Relaxed structures: ScPb2PS6

In ScPb2PS6, every Sc atom was replaced by Al or Y. Each began in the structure of ScPb2PS6, and the atoms and the lattice relaxed within its symmetry.

YPb2PS6 (Fm-3m), held on the lattice of ScPb2PS6, relaxed in PBEsol (VASP):
{"group": "Fm-3m", "cell": {"a": 9.356}, "sites": [["P", "4b", 0, 0, 0.5], ["Pb", "8c", 0.25, 0.25, 0.25], ["S", "24e", 0, 0, 0.269], ["Y", "4a", 0, 0, 0]]}
